Relaxed structures from a DFT study of Ni on C's site in SiC (F-43m)

They can include metastable forms and reference structures, such as a clean host or a free molecule. Learned potentials proposed many of the starting structures, and made any amorphous part.

A periodic cell (C35NiSi36, charge +1, atomic moments summing to 0.5 μB), relaxed in r2SCAN:
72
Lattice="0 -4.3567 8.7134 8.7134 0 4.3567 -4.3567 8.7134 0" pbc="T T T"
Ni 1.084 1.293 1.081
C -1.124 3.297 1.092
Si 2.255 -0.081 2.246
Si -2.211 4.388 2.19
Si 0.014 6.521 2.178
Si -0.214 2.296 2.383
C 1.077 -1.098 3.282
C 3.281 1.101 3.273
C 1.091 3.29 3.288
C 3.263 5.441 3.264
C -1.094 5.453 3.272
C 1.092 7.622 3.262
C -1.172 1.076 3.351
Si 2.175 6.521 4.344
Si -0.008 0.003 4.374
Si 4.377 0.003 4.36
Si 2.179 2.185 4.358
Si 6.526 2.182 4.361
Si -0.009 4.377 4.376
Si 4.355 4.357 4.353
Si -2.178 6.532 4.373
C 3.279 -1.082 5.436
C 1.088 1.102 5.434
C -1.092 3.269 5.45
C 3.272 3.268 5.441
C 1.117 5.447 5.427
C 5.43 5.46 5.444
C 5.451 1.095 5.452
C -3.268 5.443 5.453
C 3.247 7.613 5.452
Si 0.003 -2.178 6.53
Si 2.193 0.029 6.508
Si 6.526 0.006 6.542
Si -0.001 2.179 6.537
Si 4.359 2.19 6.534
Si -2.176 4.356 6.531
Si 2.187 4.355 6.532
Si 0.051 6.546 6.492
Si 4.347 6.536 6.538
C -1.004 5.427 7.539
C 1.094 -1.067 7.595
C 5.449 -1.087 7.62
C -1.086 1.083 7.626
C 3.276 1.094 7.619
C -3.265 3.253 7.614
C 1.098 3.261 7.618
C 5.438 3.277 7.634
C 3.264 5.448 7.626
Si 2.398 -2.061 8.505
Si 6.537 -2.174 8.712
Si 0.007 0.004 8.719
Si 4.38 0.023 8.703
Si -2.179 2.169 8.712
Si 2.183 2.177 8.709
Si 0.017 4.351 8.701
Si 4.347 4.362 8.719
Si 6.491 2.193 8.763
C 5.443 -3.268 9.792
C 3.303 -1.068 9.803
C 7.622 -1.093 9.809
C 1.097 1.08 9.8
C 5.43 1.093 9.83
C -1.071 3.249 9.79
C 3.263 3.266 9.806
Si 4.371 -2.178 10.886
Si 2.179 -0.001 10.883
Si 6.535 -0.002 10.899
Si 4.342 2.164 10.887
Si 2.166 4.354 10.877
C 7.612 -3.257 11.972
C 5.446 -1.091 11.983
Si 4.276 4.271 12.998

A periodic cell (C35NiSi36, charge +1, atomic moments summing to 0.5 μB), relaxed in r2SCAN:
72
Lattice="0 -4.3567 8.7134 8.7134 0 4.3567 -4.3567 8.7134 0" pbc="T T T"
C -1.109 3.262 1.075
Ni 1.974 1.964 1.971
Si -0.106 2.232 2.234
Si -2.198 4.358 2.177
Si -0.003 6.515 2.174
Si 2.252 -0.111 2.25
C 1.074 -1.115 3.266
C -1.11 1.075 3.264
C 3.314 1.096 3.312
C 1.101 3.305 3.303
C -1.098 5.435 3.262
C 3.274 5.455 3.271
C 1.08 7.609 3.257
Si -0.003 -0.003 4.347
Si 6.527 2.166 4.347
Si 4.373 -0.018 4.367
Si 2.182 2.182 4.427
Si -0.019 4.359 4.367
Si 4.355 4.354 4.353
Si -2.185 6.513 4.362
Si 2.162 6.517 4.351
C 3.262 -1.099 5.436
C 1.076 1.082 5.445
C 5.449 1.081 5.446
C -1.1 3.257 5.442
C -3.28 5.432 5.441
C 1.08 5.438 5.441
C 5.437 5.442 5.439
C 3.241 7.596 5.444
C 3.276 3.275 5.458
Si -0.02 -2.191 6.515
Si 2.177 -0.004 6.519
Si 6.527 -0.014 6.527
Si -0.013 2.175 6.536
Si 4.361 2.174 6.534
Si -2.195 4.342 6.525
Si 2.171 4.359 6.537
Si 0.004 6.532 6.518
Si 4.343 6.522 6.523
C 1.069 -1.097 7.599
C 5.438 -1.098 7.613
C -1.093 1.08 7.622
C 3.261 1.082 7.612
C -3.272 3.245 7.605
C 1.077 3.265 7.617
C 5.441 3.262 7.621
C -1.098 5.43 7.596
C 3.261 5.441 7.617
Si 2.24 -2.118 8.604
Si 6.533 -2.181 8.698
Si -0.004 -0.011 8.708
Si 4.367 0.01 8.693
Si -2.192 2.163 8.701
Si 2.171 2.176 8.695
Si 6.52 2.179 8.717
Si 4.345 4.349 8.705
Si -0.015 4.353 8.704
C 5.437 -3.278 9.776
C 7.618 -1.092 9.788
C 3.307 -1.048 9.809
C 1.081 1.085 9.786
C 5.446 1.085 9.794
C -1.093 3.241 9.785
C 3.259 3.255 9.789
Si 4.429 -2.177 10.888
Si 6.539 0.001 10.884
Si 2.182 0.067 10.89
Si 4.35 2.166 10.872
Si 2.159 4.337 10.865
C 7.583 -3.272 11.94
C 5.456 -1.083 11.984
Si 4.268 4.294 12.993

A periodic cell (C71NiSi72), relaxed in r2SCAN:
144
Lattice="-8.7134 -6.535 6.535 -8.7134 -6.535 -6.535 8.7134 -6.535 6.535" pbc="T T T"
Si -6.51 -6.571 -4.328
C -5.45 -9.802 -3.267
C -7.637 -7.633 -3.257
C -5.443 -5.431 -3.265
Si -10.886 -8.71 -2.181
Si -6.541 -8.719 -2.174
Si -4.355 -6.539 -2.175
C -9.803 -11.978 -1.088
C -11.969 -9.798 -1.1
C -7.626 -9.808 -1.086
C -3.268 -9.807 -1.09
C -9.807 -7.631 -1.075
C -5.451 -7.626 -1.092
C -3.265 -5.449 -1.09
Si -8.716 -13.063 0.007
Si -10.89 -10.889 -0.003
Si -6.535 -10.896 -0.003
Si -2.182 -10.892 0.009
Si -8.716 -8.72 0.004
Si -4.359 -8.716 -0.005
Si 0.011 -8.729 0.01
Si -6.539 -6.537 -0.002
Si -2.172 -6.541 -0.005
Si -4.357 -4.359 -0.002
Si -2.179 -2.184 -0.006
C -9.805 -14.155 1.094
C -11.981 -11.981 1.085
C -7.624 -11.976 1.088
C -3.266 -11.983 1.093
Ni 1.09 -11.679 1.087
C -9.804 -9.805 1.094
C -5.444 -9.808 1.083
C -1.129 -9.781 1.102
C -7.625 -7.628 1.088
C -3.276 -7.62 1.081
C 1.091 -7.634 1.088
C -1.072 -5.45 1.072
C -5.449 -5.446 1.085
C -3.262 -3.271 1.08
C 1.088 -3.264 1.089
C -1.097 -1.096 1.094
Si -13.069 -15.25 2.182
Si -10.894 -13.069 2.18
Si -6.531 -13.063 2.169
Si -2.193 -13.075 2.194
Si -13.065 -10.891 2.17
Si -8.713 -10.895 2.178
Si -4.357 -10.89 2.18
Si -10.89 -8.714 2.181
Si -6.531 -8.719 2.17
Si -2.201 -8.692 2.191
Si 2.168 -8.728 2.169
Si -8.709 -6.535 2.178
Si -4.353 -6.533 2.166
Si 0.003 -6.54 2.176
Si -2.154 -4.358 2.153
Si 2.168 -4.357 2.184
Si -0.003 -2.181 2.179
Si -0.238 -10.838 2.419
C -3.225 -5.449 3.22
C -11.982 -14.159 3.27
C -3.277 -14.166 3.27
C -7.62 -14.147 3.251
C -9.803 -11.983 3.269
C -5.444 -11.979 3.265
C -11.979 -9.804 3.268
C -7.621 -9.806 3.261
C -3.282 -9.798 3.279
C 1.079 -9.781 3.307
C -9.798 -7.623 3.268
C -5.443 -7.63 3.253
C -1.089 -7.621 3.271
C 3.26 -7.637 3.266
C 1.086 -5.45 3.271
C -1.087 -3.267 3.264
C -1.226 -12.01 3.403
Si -6.522 -15.227 4.33
Si -8.707 -8.718 4.348
Si -6.518 -6.539 4.338
Si -4.288 -4.35 4.286
Si -10.889 -15.254 4.358
Si -8.71 -13.074 4.354
Si -4.361 -13.066 4.361
Si -0.018 -13.075 4.376
Si -10.891 -10.893 4.356
Si -6.533 -10.892 4.354
Si -2.247 -10.883 4.427
Si 2.169 -10.892 4.362
Si -4.364 -8.708 4.359
Si -0.011 -8.694 4.382
Si 4.354 -8.718 4.356
Si -2.172 -6.531 4.351
Si 2.175 -6.54 4.358
Si -0.002 -4.358 4.356
Si 4.355 -4.358 4.356
C -5.31 -5.474 5.311
C -9.804 -18.502 5.443
C -7.612 -16.314 5.404
C -9.794 -14.173 5.447
C -5.444 -14.155 5.442
C -7.62 -11.983 5.44
C 1.083 -11.983 5.446
C -9.796 -9.803 5.441
C -5.45 -9.801 5.447
C 3.267 -9.805 5.447
C -7.613 -7.632 5.434
C -3.256 -7.631 5.441
C 5.449 -7.625 5.442
C 3.27 -5.449 5.442
C -3.311 -11.981 5.493
C -1.099 -9.798 5.463
C 1.086 -7.615 5.461
Si -6.296 -17.372 6.296
Si -4.334 -15.227 6.523
Si -6.537 -13.072 6.535
Si -2.181 -13.066 6.546
Si -8.704 -10.893 6.528
Si -0.002 -10.89 6.539
Si -6.534 -8.716 6.533
Si -2.179 -8.711 6.545
Si 2.179 -8.713 6.537
Si -8.738 -6.571 6.507
Si -4.338 -6.54 6.518
Si 4.36 -6.535 6.532
Si -4.381 -10.889 6.559
C -5.406 -16.316 7.613
C -3.26 -14.152 7.631
C -5.463 -11.982 7.639
C -1.087 -11.979 7.627
C -3.272 -9.802 7.631
C 1.089 -9.802 7.625
C -5.439 -7.63 7.615
C 3.271 -7.621 7.618
Si -4.365 -13.073 8.717
Si -2.178 -10.89 8.714
Si 2.182 -10.89 8.709
Si 0 -8.711 8.712
Si 4.361 -8.712 8.701
C -3.269 -11.982 9.802
C 1.095 -11.981 9.802
C -1.087 -9.803 9.801
C 3.28 -9.797 9.785
Si -2.18 -13.072 10.887
Si 0.01 -10.891 10.888

A periodic cell (C71NiSi72, charge +2), relaxed in r2SCAN:
144
Lattice="-8.7134 -6.535 6.535 -8.7134 -6.535 -6.535 8.7134 -6.535 6.535" pbc="T T T"
C -9.785 -7.606 -5.424
Si -6.447 -6.706 -4.27
C -5.431 -5.433 -3.252
C -7.635 -7.66 -3.248
Si -10.888 -8.712 -2.181
Si -6.528 -8.743 -2.157
Si -4.341 -6.553 -2.165
Si -8.715 -6.537 -2.173
C -5.446 -11.981 -1.088
C -11.98 -9.803 -1.093
C -7.627 -9.813 -1.085
C -3.27 -9.803 -1.093
C -9.801 -7.625 -1.092
C -5.448 -7.626 -1.091
C -3.266 -5.443 -1.092
Si -8.716 -13.068 0.002
Si -4.364 -13.069 0.001
Si -10.884 -10.89 -0.005
Si -6.538 -10.897 0.004
Si -2.202 -10.884 0.003
Si -8.713 -8.717 0
Si -4.36 -8.716 0.001
Si -6.537 -6.539 0.002
Si -2.177 -6.537 -0.002
Si -4.351 -4.357 0.005
Si -2.182 -2.183 -0.004
C -5.446 -14.157 1.089
C -11.976 -11.985 1.084
C -7.627 -11.98 1.09
C -3.272 -11.98 1.089
C -9.804 -9.802 1.09
C -5.448 -9.804 1.087
C -1.124 -9.783 1.077
C -7.625 -7.626 1.086
C -3.276 -7.618 1.084
C 1.085 -7.622 1.082
C -5.447 -5.444 1.084
C -1.089 -5.447 1.085
C -3.259 -3.263 1.091
C 1.089 -3.272 1.09
Ni 1.879 -11.193 1.877
Si -10.884 -13.073 2.179
Si -6.537 -13.065 2.173
Si -2.203 -13.067 2.184
Si -13.006 -10.889 2.18
Si -8.713 -10.891 2.178
Si -4.366 -10.89 2.179
Si -10.883 -8.708 2.176
Si -6.537 -8.716 2.172
Si -2.207 -8.692 2.186
Si 2.182 -8.65 2.181
Si -8.711 -6.536 2.171
Si -4.362 -6.533 2.172
Si -0.004 -6.532 2.177
Si -2.173 -4.361 2.175
Si 2.178 -4.365 2.181
Si 0.002 -2.203 2.186
Si -0.171 -10.804 2.266
C -11.978 -14.163 3.266
C -7.627 -14.153 3.258
C -3.27 -14.163 3.266
C -9.803 -11.978 3.268
C -5.447 -11.982 3.266
C -1.125 -11.992 3.286
C -11.969 -9.792 3.277
C -7.623 -9.797 3.271
C -3.276 -9.8 3.269
C 1.102 -9.788 3.282
C -9.797 -7.618 3.273
C -5.449 -7.627 3.261
C -1.093 -7.625 3.265
C 3.277 -7.612 3.277
C -3.263 -5.45 3.256
C 1.087 -5.449 3.266
C -1.092 -3.273 3.267
C 3.27 -3.275 3.268
Si -6.528 -15.226 4.327
Si -8.717 -8.719 4.35
Si -6.529 -6.534 4.332
Si -4.334 -4.349 4.328
Si -10.887 -15.251 4.358
Si -8.712 -13.068 4.353
Si -4.359 -13.068 4.353
Si -10.883 -10.892 4.361
Si -6.537 -10.896 4.353
Si -2.208 -10.883 4.378
Si 2.181 -10.888 4.42
Si -4.365 -8.711 4.357
Si -0.018 -8.7 4.371
Si 4.361 -8.707 4.362
Si -2.18 -6.533 4.357
Si 2.174 -6.529 4.363
Si -0.001 -4.364 4.358
Si 4.356 -4.361 4.359
C -7.635 -16.319 5.409
C -9.8 -14.161 5.444
C -5.448 -14.159 5.442
C -7.625 -11.98 5.443
C 1.083 -11.984 5.447
C -5.448 -9.808 5.442
C -1.094 -9.805 5.446
C -3.271 -7.625 5.444
C 1.087 -7.626 5.445
C -5.426 -5.458 5.41
C -1.092 -5.448 5.445
C -9.786 -18.493 5.461
C -3.276 -11.985 5.451
C -9.797 -9.795 5.451
C 3.277 -9.792 5.458
C -7.604 -7.608 5.463
C 5.454 -7.618 5.451
Si -6.447 -17.339 6.363
Si -8.714 -15.243 6.532
Si -4.343 -15.234 6.516
Si -6.536 -13.064 6.529
Si -2.177 -13.071 6.533
Si -8.711 -10.897 6.534
Si -4.361 -10.896 6.537
Si -0.005 -10.891 6.54
Si -6.529 -8.739 6.536
Si -2.18 -8.711 6.537
Si 2.175 -8.707 6.542
Si -8.796 -6.615 6.452
Si -4.349 -6.537 6.533
C -5.43 -16.323 7.636
C -3.268 -14.16 7.625
C -5.447 -11.983 7.626
C -1.09 -11.985 7.623
C -3.263 -9.812 7.62
C 1.087 -9.803 7.622
C -5.427 -7.66 7.611
C -1.091 -7.625 7.622
Si -4.352 -13.065 8.713
Si -2.174 -10.895 8.709
Si 2.179 -10.89 8.704
Si -4.335 -8.74 8.721
Si 0 -8.711 8.707
Si 4.356 -8.711 8.708
C -3.26 -11.978 9.806
C 1.09 -11.981 9.797
C -1.092 -9.802 9.796
C 3.269 -9.802 9.794
Si -2.183 -13.074 10.885
Si 0.002 -10.883 10.865

A periodic cell (C71NiSi72, charge +1, atomic moments summing to 0.5 μB), relaxed in r2SCAN:
144
Lattice="-8.7134 -6.535 6.535 -8.7134 -6.535 -6.535 8.7134 -6.535 6.535" pbc="T T T"
Si -6.469 -6.616 -4.28
C -5.448 -9.802 -3.265
C -5.438 -5.433 -3.257
C -7.638 -7.638 -3.248
Si -10.886 -8.709 -2.18
Si -6.536 -8.728 -2.163
Si -4.347 -6.541 -2.164
C -9.804 -11.979 -1.086
C -11.973 -9.798 -1.095
C -7.627 -9.808 -1.083
C -3.266 -9.804 -1.09
C -9.806 -7.628 -1.078
C -5.449 -7.625 -1.089
C -3.264 -5.445 -1.086
Si -8.715 -13.063 0.008
Si -10.889 -10.889 -0.001
Si -6.535 -10.895 0
Si -2.189 -10.893 0.005
Si -8.715 -8.719 0.006
Si -4.359 -8.716 -0.002
Si 0.008 -8.711 0.007
Si -6.537 -6.536 0.002
Si -2.172 -6.536 -0.001
Si -4.358 -4.358 0.002
Si -2.188 -2.19 -0.008
C -9.805 -14.155 1.093
C -11.982 -11.98 1.087
C -7.624 -11.977 1.09
C -3.266 -11.981 1.092
Ni 1.087 -11.769 1.087
C -9.806 -9.804 1.094
C -5.444 -9.805 1.086
C -1.116 -9.784 1.095
C -7.625 -7.626 1.089
C -3.274 -7.619 1.083
C 1.091 -7.629 1.089
C -5.449 -5.445 1.088
C -1.077 -5.449 1.081
C -3.264 -3.271 1.087
C 1.089 -3.264 1.091
C -1.102 -1.099 1.097
Si -10.891 -13.068 2.181
Si -6.533 -13.062 2.17
Si -2.195 -13.071 2.187
Si -13.059 -10.893 2.176
Si -8.713 -10.894 2.177
Si -4.359 -10.89 2.179
Si -10.892 -8.714 2.18
Si -6.534 -8.717 2.172
Si -2.206 -8.687 2.194
Si 2.171 -8.711 2.174
Si -8.711 -6.536 2.176
Si -4.357 -6.532 2.171
Si 0.003 -6.535 2.18
Si -2.16 -4.358 2.163
Si 2.172 -4.358 2.184
Si -0.003 -2.186 2.181
Si -0.211 -10.779 2.403
C -3.24 -5.449 3.237
C -11.98 -14.158 3.271
C -3.271 -14.161 3.27
C -7.624 -14.146 3.255
C -9.804 -11.98 3.27
C -5.444 -11.978 3.266
C -11.982 -9.803 3.269
C -7.622 -9.806 3.261
C -3.277 -9.799 3.276
C 1.087 -9.778 3.304
C -9.801 -7.623 3.266
C -5.445 -7.627 3.259
C -1.09 -7.62 3.272
C 3.263 -7.631 3.267
C 1.088 -5.449 3.271
C -1.087 -3.267 3.268
C -1.178 -11.998 3.359
Si -6.522 -15.217 4.325
Si -8.714 -8.727 4.34
Si -6.526 -6.537 4.337
Si -4.301 -4.346 4.302
Si -10.888 -15.25 4.359
Si -8.713 -13.068 4.355
Si -4.359 -13.064 4.357
Si -0.01 -13.073 4.38
Si -10.891 -10.892 4.357
Si -6.534 -10.892 4.354
Si -2.232 -10.88 4.414
Si 2.175 -10.891 4.371
Si -4.364 -8.708 4.36
Si -0.012 -8.686 4.39
Si 4.353 -8.716 4.357
Si -2.175 -6.53 4.357
Si 2.178 -6.536 4.36
Si -0.001 -4.359 4.358
Si 4.356 -4.357 4.358
C -9.81 -18.503 5.436
C -7.621 -16.311 5.409
C -9.797 -14.166 5.448
C -5.444 -14.153 5.443
C -7.622 -11.98 5.443
C 1.086 -11.98 5.447
C -9.799 -9.802 5.444
C -5.449 -9.801 5.447
C 3.268 -9.803 5.449
C -7.613 -7.638 5.428
C -3.263 -7.627 5.444
C 5.447 -7.624 5.443
C -5.357 -5.463 5.355
C 3.27 -5.447 5.445
C -3.295 -11.983 5.478
C -1.096 -9.799 5.459
C 1.09 -7.615 5.461
Si -6.323 -17.312 6.312
Si -4.332 -15.222 6.522
Si -6.537 -13.067 6.535
Si -2.178 -13.066 6.544
Si -8.708 -10.892 6.532
Si 0 -10.889 6.541
Si -6.535 -8.722 6.534
Si -2.18 -8.709 6.543
Si 2.18 -8.712 6.54
Si -8.782 -6.617 6.458
Si -4.338 -6.536 6.526
Si 4.357 -6.535 6.533
Si -4.373 -10.889 6.551
C -5.419 -16.32 7.621
C -3.263 -14.152 7.632
C -5.457 -11.981 7.633
C -1.087 -11.979 7.627
C -3.269 -9.803 7.628
C 1.09 -9.8 7.626
C -5.434 -7.633 7.615
C 3.271 -7.621 7.622
Si -4.364 -13.069 8.716
Si -2.177 -10.891 8.713
Si 2.18 -10.889 8.71
Si -4.346 -8.723 8.722
Si 0 -8.709 8.711
Si 4.361 -8.71 8.705
C -3.27 -11.979 9.8
C 1.092 -11.981 9.802
C -1.088 -9.801 9.801
C 3.277 -9.797 9.791
Si -2.189 -13.075 10.879
Si 0.004 -10.89 10.879

A periodic cell (C35NiSi36), relaxed in r2SCAN:
72
Lattice="0 -4.3567 8.7134 8.7134 0 4.3567 -4.3567 8.7134 0" pbc="T T T"
Ni 0.853 0.861 0.821
C -1.114 3.296 1.073
Si 2.244 -0.011 2.231
Si -0.06 2.251 2.226
Si -2.207 4.379 2.172
Si -0.02 6.538 2.166
C 1.037 7.636 3.248
C 1.077 -1.074 3.263
C -1.12 1.107 3.266
C 3.272 1.124 3.276
C 1.083 3.298 3.263
C 3.244 5.438 3.251
C -1.112 5.454 3.253
Si -0.021 0.02 4.344
Si 2.166 2.207 4.349
Si 6.51 2.21 4.341
Si -0.027 4.374 4.349
Si 4.335 4.37 4.339
Si 2.148 6.542 4.316
Si 4.347 0.013 4.354
Si -2.188 6.544 4.351
C 3.251 -1.074 5.435
C 1.07 1.11 5.426
C 5.435 1.108 5.434
C -1.114 3.281 5.428
C 3.254 3.285 5.438
C -3.292 5.46 5.431
C 1.066 5.452 5.419
C 5.422 5.468 5.43
C 3.194 7.588 5.491
Si -0.021 -2.151 6.511
Si 4.355 -2.161 6.506
Si 2.168 0.025 6.511
Si 6.51 0.018 6.532
Si -0.026 2.196 6.518
Si 4.339 2.199 6.524
Si -2.194 4.376 6.514
Si 2.161 4.374 6.519
Si 4.338 6.551 6.531
C 1.073 -1.066 7.602
C 5.423 -1.074 7.606
C -1.107 1.099 7.606
C 3.249 1.102 7.603
C -3.236 3.243 7.57
C 1.064 3.28 7.6
C 5.427 3.284 7.61
C -1.093 5.458 7.588
C 3.246 5.463 7.609
Si 6.514 -2.162 8.693
Si 2.245 -2.098 8.656
Si -0.018 0.019 8.694
Si 4.347 0.024 8.689
Si -2.194 2.187 8.697
Si 2.155 2.195 8.68
Si 6.501 2.2 8.71
Si -0.018 4.37 8.684
Si 4.329 4.373 8.689
C 5.412 -3.256 9.769
C 3.271 -1.051 9.8
C 7.603 -1.067 9.78
C 1.072 1.102 9.783
C 5.415 1.104 9.784
C -1.096 3.272 9.778
C 3.239 3.281 9.754
Si 4.351 -2.156 10.876
Si 2.163 0.014 10.875
Si 6.512 0.019 10.875
Si 4.305 2.187 10.867
Si 2.141 4.349 10.859
C 7.543 -3.193 11.908
C 5.428 -1.067 11.967
Si 3.913 3.969 12.648

A periodic cell (C35NiSi36, charge +2), relaxed in r2SCAN:
72
Lattice="0 -4.3567 8.7134 8.7134 0 4.3567 -4.3567 8.7134 0" pbc="T T T"
Ni 1.086 1.085 1.096
C -1.107 3.302 1.081
Si -2.201 4.39 2.195
Si 0.028 6.514 2.19
Si 2.343 -0.147 2.341
Si -0.148 2.344 2.335
C 1.08 -1.104 3.297
C -1.106 1.089 3.296
C 3.301 1.108 3.296
C 1.111 3.299 3.295
C 3.273 5.448 3.27
C -1.085 5.453 3.277
C 1.095 7.625 3.27
Si 2.164 6.512 4.35
Si 0.006 0.014 4.38
Si 4.391 -0.001 4.385
Si -2.198 2.203 4.387
Si 2.189 2.192 4.375
Si 6.524 2.19 4.364
Si -0.005 4.379 4.386
Si 4.361 4.362 4.36
Si -2.166 6.52 4.391
C 1.091 1.109 5.444
C 5.442 5.461 5.448
C 3.277 -1.081 5.451
C 5.457 1.103 5.46
C -1.087 3.276 5.454
C 3.277 3.278 5.451
C -3.269 5.446 5.458
C 1.105 5.449 5.45
C 3.249 7.611 5.461
Si 0.002 -2.168 6.523
Si 4.391 -2.159 6.522
Si 2.196 0.038 6.516
Si 6.53 0.013 6.54
Si 0.004 2.191 6.543
Si 4.362 2.195 6.541
Si -2.178 4.363 6.531
Si 2.19 4.361 6.544
Si 4.357 6.53 6.542
C 1.08 -1.056 7.602
C 5.455 -1.08 7.628
C -1.085 1.098 7.626
C 3.277 1.099 7.625
C -3.255 3.251 7.608
C 1.095 3.274 7.627
C 5.448 3.28 7.632
C -1.064 5.445 7.604
C 3.27 5.454 7.631
Si 2.33 -2.021 8.568
Si 6.544 -2.167 8.716
Si 0.006 0.024 8.715
Si 4.382 0.027 8.703
Si -2.176 2.168 8.717
Si 2.184 2.186 8.71
Si 0.021 4.361 8.715
Si 4.354 4.365 8.718
C 5.445 -3.256 9.797
C 3.298 -1.061 9.819
C 7.626 -1.078 9.806
C 1.103 1.088 9.801
C 5.45 1.094 9.815
C -1.061 3.25 9.792
C 3.269 3.271 9.803
Si 4.382 -2.17 10.895
Si 2.187 0.015 10.893
Si 6.542 0.006 10.901
Si 4.347 2.16 10.87
Si 2.159 4.352 10.866
C 7.601 -3.247 11.959
C 5.452 -1.08 11.987
Si 4.199 4.206 12.911

A periodic cell (C35NiSi36, charge +2), relaxed in HSE06:
72
Lattice="0 -4.3567 8.7134 8.7134 0 4.3567 -4.3567 8.7134 0" pbc="T T T"
C -1.127 3.282 1.072
Ni 1.887 1.881 1.888
Si -2.209 4.367 2.184
Si 0.015 6.509 2.18
Si 2.26 -0.178 2.259
Si -0.174 2.257 2.257
C 1.068 -1.13 3.281
C -1.134 1.074 3.279
C 3.276 1.092 3.273
C 1.098 3.276 3.271
C -1.091 5.434 3.261
C 3.276 5.458 3.273
C 1.093 7.619 3.262
Si -0.008 -0.001 4.353
Si 4.36 -0.019 4.357
Si 2.18 2.182 4.409
Si 6.51 2.179 4.359
Si -0.015 4.355 4.36
Si 4.353 4.353 4.356
Si -2.178 6.505 4.368
Si 2.175 6.529 4.351
C 3.262 -1.098 5.434
C 1.077 1.088 5.435
C 5.431 1.084 5.437
C -1.095 3.254 5.439
C -3.276 5.432 5.444
C 1.103 5.442 5.427
C 5.434 5.446 5.44
C 3.271 3.271 5.45
C 3.278 7.644 5.463
Si -0.006 -2.176 6.504
Si 2.181 0.013 6.508
Si 6.503 0 6.535
Si -0.005 2.176 6.535
Si 4.351 2.177 6.535
Si -2.175 4.352 6.511
Si 2.176 4.354 6.534
Si 0.018 6.535 6.504
Si 4.347 6.511 6.536
C 1.07 -1.077 7.583
C 5.435 -1.1 7.618
C -1.088 1.08 7.617
C 3.259 1.084 7.618
C -3.247 3.281 7.639
C 1.085 3.265 7.619
C 5.435 3.262 7.624
C -1.072 5.429 7.585
C 3.257 5.44 7.621
Si 2.257 -2.1 8.538
Si 6.534 -2.181 8.703
Si 0 -0.001 8.709
Si 4.355 0.004 8.694
Si -2.175 2.149 8.711
Si 2.177 2.181 8.703
Si 6.503 2.181 8.73
Si 0.006 4.353 8.708
Si 4.347 4.352 8.706
C 5.453 -3.276 9.799
C 3.277 -1.085 9.809
C 7.613 -1.09 9.791
C 1.093 1.082 9.792
C 5.426 1.087 9.815
C -1.071 3.228 9.783
C 3.267 3.263 9.804
Si 4.414 -2.18 10.89
Si 6.535 0.001 10.888
Si 2.185 0.052 10.891
Si 4.351 2.175 10.886
Si 2.178 4.344 10.882
C 7.634 -3.25 11.993
C 5.449 -1.084 11.98
Si 4.269 4.267 12.979

A periodic cell (C35NiSi36, charge +1, net moment 1 μB), relaxed in HSE06:
72
Lattice="0 -4.3567 8.7134 8.7134 0 4.3567 -4.3567 8.7134 0" pbc="T T T"
Ni 1.085 1.328 1.082
C -1.125 3.296 1.092
Si 2.25 -0.081 2.241
Si -2.21 4.388 2.191
Si 0.013 6.523 2.178
Si -0.234 2.306 2.402
C 1.077 -1.097 3.279
C 3.277 1.099 3.268
C 1.091 3.288 3.29
C 3.264 5.439 3.263
C -1.094 5.453 3.271
C 1.092 7.624 3.262
C -1.178 1.071 3.356
Si 2.178 6.523 4.342
Si -0.01 0 4.374
Si 4.372 0.002 4.358
Si 2.179 2.182 4.359
Si 6.526 2.18 4.362
Si -0.009 4.377 4.376
Si 4.355 4.355 4.354
Si -2.178 6.532 4.371
C 3.277 -1.083 5.436
C 1.086 1.099 5.434
C -1.092 3.267 5.449
C 3.272 3.267 5.442
C 1.12 5.447 5.425
C 5.43 5.459 5.443
C 5.449 1.093 5.451
C -3.267 5.442 5.452
C 3.25 7.614 5.453
Si 0.003 -2.18 6.53
Si 2.192 0.029 6.508
Si 6.524 0.003 6.541
Si 0 2.179 6.537
Si 4.359 2.188 6.535
Si -2.174 4.355 6.529
Si 2.188 4.354 6.532
Si 0.053 6.545 6.488
Si 4.347 6.534 6.538
C -0.999 5.424 7.535
C 1.094 -1.069 7.594
C 5.447 -1.089 7.621
C -1.084 1.081 7.626
C 3.275 1.093 7.619
C -3.262 3.254 7.616
C 1.099 3.26 7.618
C 5.437 3.276 7.634
C 3.264 5.447 7.626
Si 2.415 -2.053 8.488
Si 6.537 -2.175 8.711
Si 0.009 0.002 8.72
Si 4.38 0.024 8.704
Si -2.177 2.168 8.711
Si 2.184 2.177 8.709
Si 0.021 4.349 8.701
Si 4.348 4.362 8.718
Si 6.487 2.192 8.765
C 5.445 -3.268 9.794
C 3.304 -1.069 9.803
C 7.621 -1.095 9.809
C 1.097 1.082 9.8
C 5.428 1.092 9.834
C -1.073 3.251 9.789
C 3.264 3.267 9.805
Si 4.371 -2.179 10.887
Si 2.177 -0.002 10.882
Si 6.535 -0.004 10.9
Si 4.342 2.167 10.89
Si 2.169 4.355 10.879
C 7.616 -3.258 11.977
C 5.446 -1.092 11.984
Si 4.283 4.272 13.004
